Relaxed structures: Hf3TiRu2

In Hf3TiRu2, every Ru atom was replaced by Fe or Cu. Each began in the structure of Hf3TiRu2, and the atoms and the lattice relaxed within its symmetry.

Hf3TiRu2 (Amm2), relaxed in PBEsol (GPAW):
{"group": "Amm2", "cell": {"a": 4.508, "b": 4.51, "c": 10.187}, "sites": [["Hf", "2a", 0, 0, 0.3481], ["Hf", "2a", 0, 0, 0.6562], ["Hf", "2b", 0.5, 0, 0.154], ["Ru", "2a", 0, 0, 0.9975], ["Ru", "2b", 0.5, 0, 0.4967], ["Ti", "2b", 0.5, 0, 0.8475]]}

Hf3TiFe2 (Amm2), spin-polarized, relaxed in r2SCAN (VASP) (doubtful):
{"group": "Amm2", "cell": {"a": 4.479, "b": 4.457, "c": 10.257}, "sites": [["Fe", "2a", 0, 0, 0.003], ["Fe", "2b", 0.5, 0, 0.5059], ["Hf", "2a", 0, 0, 0.3497], ["Hf", "2a", 0, 0, 0.6472], ["Hf", "2b", 0.5, 0, 0.8513], ["Ti", "2b", 0.5, 0, 0.1429]]}

Hf3TiCu2 (Amm2), relaxed in r2SCAN (VASP):
{"group": "Amm2", "cell": {"a": 4.379, "b": 4.39, "c": 11.027}, "sites": [["Cu", "2a", 0, 0, 0.9959], ["Cu", "2b", 0.5, 0, 0.4963], ["Hf", "2a", 0, 0, 0.3481], ["Hf", "2a", 0, 0, 0.6605], ["Hf", "2b", 0.5, 0, 0.158], ["Ti", "2b", 0.5, 0, 0.8413]]}

Hf3TiFe2 (Amm2), held on the lattice of Hf3TiRu2, spin-polarized, relaxed in PBEsol (GPAW):
{"group": "Amm2", "cell": {"a": 4.508, "b": 4.51, "c": 10.187}, "sites": [["Fe", "2a", 0, 0, 0.9975], ["Fe", "2b", 0.5, 0, 0.496], ["Hf", "2a", 0, 0, 0.3528], ["Hf", "2a", 0, 0, 0.6521], ["Hf", "2b", 0.5, 0, 0.1487], ["Ti", "2b", 0.5, 0, 0.8528]]}

Hf3TiFe2 (Amm2), held on the lattice of Hf3TiRu2, spin-polarized, relaxed in r2SCAN (VASP) (doubtful):
{"group": "Amm2", "cell": {"a": 4.534, "b": 4.534, "c": 10.285}, "sites": [["Fe", "2a", 0, 0, 0.0035], ["Fe", "2b", 0.5, 0, 0.5061], ["Hf", "2a", 0, 0, 0.3493], ["Hf", "2a", 0, 0, 0.647], ["Hf", "2b", 0.5, 0, 0.8511], ["Ti", "2b", 0.5, 0, 0.143]]}
